Monoclinic Cs2CdSbH from first principles

Cs2CdSbH was modelled from Cs2CdAsH (P21/m) by replacing As by Sb.

VASP relaxed the cell in r2SCAN, with PBE PAW potentials (H, Cd, Sb, Cs_sv), a 520 eV cutoff, Gaussian smearing of 0.02 eV. That geometry also served for the hybrid HSE06 (VASP). A copy was also relaxed with PBEsol (GPAW).

Computing times, on virtual CPUs of a shared Intel Xeon server
Method | k-points | One run
r2SCAN (VASP) | 4×6×3 | not given
PBEsol (GPAW) | 4×6×3 | 4.9 min on 2 CPUs
mBJ (VASP) | 4×6×3 | not given
TASK (VASP) | 4×6×3 | not given
HSE12s (VASP) | 2×3×2 | not given
HSE06 (VASP) | 2×4×2 | not given
One run is the wall time to compute the 10-atom cell from scratch, at fixed geometry with those k-points, plus any analysis of its bands, orbitals and charges, which differs between methods. Semilocal runs correct the energies, forces and stresses of HSE06 (VASP) for a coarse k-mesh, and a single run's time leaves them out.

Spin-orbit coupling is left out of the properties listed below, though the crystal holds Sb. Optical values are for the mean permittivity over polarisations, from direct transitions, broadened by 0.1 eV or more, and lack excitons, local fields and phonons. They have a k-mesh of their own (6×8×4), which can leave them a few per cent off. For HSE06 they come from the transitions of r2SCAN, all moved by the difference between the direct gaps, which can jump by a few tenths of an eV where that gap changes its k-point or its bands. The onset of absorption is not the band gap. In tests on known crystals, it was typically 23% too low in PBEsol and 8% too low in r2SCAN, but 9% too high with the hybrid HSE06. The HSE06 k-mesh is coarse, which can put its gap about 0.05 eV off.

The crystal is monoclinic (P21/m). Its primitive cell in POSCAR format:
Cs2CdSbH
1.0
7.9686 0 0.0677
0 4.8057 0
-3.6038 0 10.1477
H Sb Cd Cs
2 2 2 4
Direct
0.7945 0.75 0.8243
0.2055 0.25 0.1757
0.6448 0.75 0.286
0.3552 0.25 0.714
0.5458 0.75 0.7578
0.4542 0.25 0.2422
0.1899 0.75 0.4029
0.8101 0.25 0.5971
0.2136 0.75 0.954
0.7864 0.25 0.046

At 0 K, the machine-learned potential PET-OMat-S finds no imaginary vibration in a supercell of 40 atoms.

Band gap (eV): r2SCAN gives 1.69, HSE06 gives 2.01, PBEsol gives 1.39
Formation energy (eV/atom): r2SCAN gives −0.443, PBEsol gives −0.332
Volume per atom (Å³): r2SCAN gives 38.98, PBEsol gives 36.80
Onset of strong absorption (10 per μm), in eV: r2SCAN gives 1.94, HSE06 gives 2.22, PBEsol gives 1.65

In r2SCAN the gap is indirect; the valence edge is mainly Sb p.